Relaxed structures: Co17NiP9

A second Ni atom was put on Co sites at different distances from the first, in Ni-doped Co2P. All runs used one cell of 27 atoms, in which the atoms and the lattice relaxed.

Co17NiP9 (Cm), spin-polarized, relaxed in r2SCAN (doubtful):
{"group": "Cm", "cell": {"a": 8.856, "b": 9.84, "c": 6.651, "beta": 99.82}, "sites": [["Co", "2a", 0.0281, 0.5, 0.9347], ["Co", "2a", 0.0954, 0.5, 0.3392], ["Co", "2a", 0.1971, 0, 0.5971], ["Co", "2a", 0.2484, 0, 0.9893], ["Co", "2a", 0.3748, 0.5, 0.2649], ["Co", "4b", 0.064, 0.201, 0.8753], ["Co", "4b", 0.1331, 0.1302, 0.2527], ["Co", "4b", 0.2188, 0.2906, 0.55], ["Co", "4b", 0.287, 0.3725, 0.9199], ["Co", "4b", 0.4136, 0.1898, 0.1798], ["Co", "4b", 0.4511, 0.1309, 0.5833], ["Ni", "2a", 0.4155, 0.5, 0.6564], ["P", "2a", 0.1606, 0.5, 0.6721], ["P", "2a", 0.3398, 0, 0.3279], ["P", "2a", 0.4979, 0.5, 0.0026], ["P", "4b", 0.1791, 0.3355, 0.1781], ["P", "4b", 0.3306, 0.1685, 0.833], ["P", "4b", 0.494, 0.3335, 0.4858]]}

Co17NiP9 (Cm), spin-polarized, relaxed in PBEsol:
{"group": "Cm", "cell": {"a": 8.776, "b": 9.819, "c": 6.587, "beta": 99.83}, "sites": [["Co", "2a", 0.0312, 0.5, 0.9376], ["Co", "2a", 0.0927, 0.5, 0.3361], ["Co", "2a", 0.1959, 0, 0.5956], ["Co", "2a", 0.2498, 0, 0.9887], ["Co", "2a", 0.3739, 0.5, 0.2672], ["Co", "4b", 0.0652, 0.201, 0.8661], ["Co", "4b", 0.1293, 0.1305, 0.2517], ["Co", "4b", 0.2223, 0.2957, 0.5503], ["Co", "4b", 0.2905, 0.3726, 0.9236], ["Co", "4b", 0.4108, 0.191, 0.1837], ["Co", "4b", 0.4508, 0.1298, 0.5826], ["Ni", "2a", 0.4167, 0.5, 0.6572], ["P", "2a", 0.0006, 0, 0.0017], ["P", "2a", 0.1606, 0.5, 0.6739], ["P", "2a", 0.3366, 0, 0.3278], ["P", "4b", 0.176, 0.3347, 0.1768], ["P", "4b", 0.3302, 0.1682, 0.8318], ["P", "4b", 0.496, 0.3317, 0.4905]]}

Co16Ni2P9 (Cm), close pair, spin-polarized, relaxed in r2SCAN:
{"group": "Cm", "cell": {"a": 8.782, "b": 9.968, "c": 6.614, "beta": 99.54}, "sites": [["Co", "2a", 0.0281, 0.5, 0.9406], ["Co", "2a", 0.0967, 0.5, 0.3415], ["Co", "2a", 0.1958, 0, 0.6015], ["Co", "2a", 0.2527, 0, 0.9944], ["Co", "4b", 0.0735, 0.1875, 0.8375], ["Co", "4b", 0.1246, 0.131, 0.2478], ["Co", "4b", 0.2242, 0.2924, 0.5522], ["Co", "4b", 0.2907, 0.3714, 0.9253], ["Co", "4b", 0.4077, 0.1872, 0.1944], ["Co", "4b", 0.4522, 0.1269, 0.5903], ["Ni", "2a", 0.3725, 0.5, 0.2642], ["Ni", "2a", 0.4113, 0.5, 0.6481], ["P", "2a", 0.0016, 0, 0.995], ["P", "2a", 0.1614, 0.5, 0.6782], ["P", "2a", 0.3336, 0, 0.3329], ["P", "4b", 0.1713, 0.333, 0.1755], ["P", "4b", 0.3375, 0.1692, 0.8439], ["P", "4b", 0.4914, 0.3272, 0.4849]]}

Co16Ni2P9 (Cm), close pair, spin-polarized, relaxed in PBEsol:
{"group": "Cm", "cell": {"a": 8.735, "b": 9.926, "c": 6.55, "beta": 99.56}, "sites": [["Co", "2a", 0.0318, 0.5, 0.9424], ["Co", "2a", 0.0935, 0.5, 0.3371], ["Co", "2a", 0.1954, 0, 0.6002], ["Co", "2a", 0.252, 0, 0.9917], ["Co", "4b", 0.0703, 0.1928, 0.8501], ["Co", "4b", 0.1245, 0.1298, 0.2495], ["Co", "4b", 0.2261, 0.297, 0.5457], ["Co", "4b", 0.2913, 0.3717, 0.9251], ["Co", "4b", 0.4082, 0.1886, 0.1909], ["Co", "4b", 0.4526, 0.1276, 0.5883], ["Ni", "2a", 0.371, 0.5, 0.2657], ["Ni", "2a", 0.4137, 0.5, 0.6503], ["P", "2a", 0.0011, 0, 0.9953], ["P", "2a", 0.1622, 0.5, 0.6767], ["P", "2a", 0.3336, 0, 0.3328], ["P", "4b", 0.1711, 0.332, 0.1748], ["P", "4b", 0.3336, 0.1692, 0.838], ["P", "4b", 0.4951, 0.3282, 0.4914]]}

Co16Ni2P9 (Cm), middle pair, spin-polarized, relaxed in r2SCAN:
{"group": "Cm", "cell": {"a": 8.792, "b": 9.931, "c": 6.637, "beta": 99.62}, "sites": [["Co", "2a", 0.0278, 0.5, 0.9412], ["Co", "2a", 0.1949, 0, 0.6023], ["Co", "2a", 0.2522, 0, 0.9945], ["Co", "2a", 0.3708, 0.5, 0.2642], ["Co", "4b", 0.0731, 0.1877, 0.8384], ["Co", "4b", 0.1256, 0.132, 0.2481], ["Co", "4b", 0.2235, 0.2918, 0.5543], ["Co", "4b", 0.2919, 0.3711, 0.9237], ["Co", "4b", 0.4095, 0.186, 0.1928], ["Co", "4b", 0.4518, 0.127, 0.5883], ["Ni", "2a", 0.0964, 0.5, 0.3425], ["Ni", "2a", 0.4107, 0.5, 0.6515], ["P", "2a", 0.0008, 0, 0.9993], ["P", "2a", 0.1606, 0.5, 0.6821], ["P", "2a", 0.3314, 0, 0.3332], ["P", "4b", 0.1761, 0.3332, 0.1743], ["P", "4b", 0.3372, 0.1683, 0.8422], ["P", "4b", 0.4885, 0.3294, 0.4825]]}

Co16Ni2P9 (Cm), middle pair, spin-polarized, relaxed in PBEsol:
{"group": "Cm", "cell": {"a": 8.755, "b": 9.857, "c": 6.577, "beta": 99.76}, "sites": [["Co", "2a", 0.0315, 0.5, 0.9402], ["Co", "2a", 0.1954, 0, 0.5994], ["Co", "2a", 0.2507, 0, 0.9906], ["Co", "2a", 0.3704, 0.5, 0.2664], ["Co", "4b", 0.0679, 0.1972, 0.8582], ["Co", "4b", 0.1265, 0.1303, 0.2515], ["Co", "4b", 0.2245, 0.2974, 0.5488], ["Co", "4b", 0.2918, 0.3721, 0.9238], ["Co", "4b", 0.4105, 0.1891, 0.1866], ["Co", "4b", 0.4515, 0.1283, 0.5846], ["Ni", "2a", 0.0935, 0.5, 0.3359], ["Ni", "2a", 0.4157, 0.5, 0.6554], ["P", "2a", 0.0007, 0, 0.0006], ["P", "2a", 0.1611, 0.5, 0.678], ["P", "2a", 0.3331, 0, 0.3312], ["P", "4b", 0.1755, 0.3322, 0.1737], ["P", "4b", 0.3318, 0.1682, 0.8338], ["P", "4b", 0.4938, 0.3301, 0.4901]]}

Co16Ni2P9 (P1), far pair, spin-polarized, relaxed in r2SCAN (doubtful):
27
Lattice="5.7258 0.0046 3.3687 -2.8649 4.9438 3.3789 -2.8606 -4.9271 3.3579" pbc="T T T"
Co -1.305 -1.862 3.395
P -0.051 0.035 3.395
Co 2.315 0.058 3.358
Co -1.281 1.894 3.424
P -0.06 -3.269 4.94
P 2.889 -1.632 5.001
Co 0.759 -1.285 4.976
Co 4.255 0.041 5.026
Co 0.776 1.281 5.036
P -0.01 3.283 4.953
Co -2.187 -3.631 5.078
P -2.854 1.601 5.131
P 2.875 1.673 5.11
Ni -2.167 3.647 5.108
P -2.883 -1.618 5.19
Co -1.462 -0.016 5.151
P 2.864 -4.883 6.713
Co 1.747 -2.911 6.73
Co -0.931 -2.078 6.704
Co 2.317 -0.171 6.737
P 0.08 -0.015 6.724
Co -0.966 2.06 6.688
Co 1.63 3.067 6.699
Co -3.502 0.016 6.793
Co 0.736 -1.24 8.448
Ni -1.489 0.048 8.356
Co 0.774 1.297 8.393

Co16Ni2P9 (P1), far pair, spin-polarized, relaxed in PBEsol:
27
Lattice="5.6926 -0.0054 3.3318 -2.8507 4.9257 3.3314 -2.8406 -4.9188 3.3299" pbc="T T T"
Co 0.674 1.287 1.712
P -0.057 0.006 3.347
Co 2.294 0.014 3.281
Co -1.268 -1.889 3.356
Co -1.288 1.863 3.394
P -0.048 -3.258 4.916
Co 0.763 -1.286 4.926
P -0.005 3.255 4.886
P 2.869 -1.647 4.959
Co 4.213 0.016 4.967
Co 0.775 1.255 4.958
P 2.86 1.657 5.036
Ni -2.16 3.625 5.016
P -2.856 -1.63 5.112
Co -1.452 -0.03 5.108
P -2.834 1.589 5.102
Co 1.723 -2.914 6.649
Co -0.967 2.029 6.606
Co 1.581 3.051 6.595
P 2.827 -4.879 6.653
Co -0.921 -2.055 6.658
Co 2.326 -0.093 6.67
Co -3.483 0.012 6.732
P 0.103 -0.019 6.651
Ni -1.479 0.039 8.247
Co 0.773 1.272 8.314
Co 0.747 -1.252 8.378

Co2P (Cm), spin-polarized, relaxed in r2SCAN:
{"group": "Cm", "cell": {"a": 8.852, "b": 9.832, "c": 6.64, "beta": 99.67}, "sites": [["Co", "2a", 0.0377, 0.5, 0.9427], ["Co", "2a", 0.0941, 0.5, 0.3375], ["Co", "2a", 0.1981, 0, 0.5953], ["Co", "2a", 0.2503, 0, 0.9892], ["Co", "2a", 0.3728, 0.5, 0.259], ["Co", "2a", 0.4146, 0.5, 0.6546], ["Co", "4b", 0.0662, 0.2014, 0.8708], ["Co", "4b", 0.1298, 0.1297, 0.2531], ["Co", "4b", 0.2165, 0.2879, 0.5561], ["Co", "4b", 0.2902, 0.3723, 0.9222], ["Co", "4b", 0.4098, 0.1929, 0.1806], ["Co", "4b", 0.4514, 0.1309, 0.5811], ["P", "2a", 0.0011, 0, 0.9968], ["P", "2a", 0.1626, 0.5, 0.6727], ["P", "2a", 0.338, 0, 0.3275], ["P", "4b", 0.1761, 0.3353, 0.1756], ["P", "4b", 0.3327, 0.1674, 0.8321], ["P", "4b", 0.4927, 0.3352, 0.4908]]}

Co2P (Cm), spin-polarized, relaxed in PBEsol:
{"group": "Cm", "cell": {"a": 8.788, "b": 9.776, "c": 6.598, "beta": 99.75}, "sites": [["Co", "2a", 0.0327, 0.5, 0.9347], ["Co", "2a", 0.0918, 0.5, 0.3339], ["Co", "2a", 0.1992, 0, 0.5959], ["Co", "2a", 0.2504, 0, 0.9901], ["Co", "2a", 0.3718, 0.5, 0.2625], ["Co", "2a", 0.4167, 0.5, 0.6585], ["Co", "4b", 0.0644, 0.2027, 0.8694], ["Co", "4b", 0.1276, 0.13, 0.2521], ["Co", "4b", 0.2234, 0.2937, 0.5499], ["Co", "4b", 0.2903, 0.3714, 0.9218], ["Co", "4b", 0.4075, 0.1944, 0.189], ["Co", "4b", 0.4533, 0.1299, 0.5824], ["P", "2a", 0.0007, 0, 0.9984], ["P", "2a", 0.1639, 0.5, 0.6708], ["P", "2a", 0.3361, 0, 0.3286], ["P", "4b", 0.1742, 0.3344, 0.1741], ["P", "4b", 0.3322, 0.1667, 0.8317], ["P", "4b", 0.4953, 0.3342, 0.4931]]}
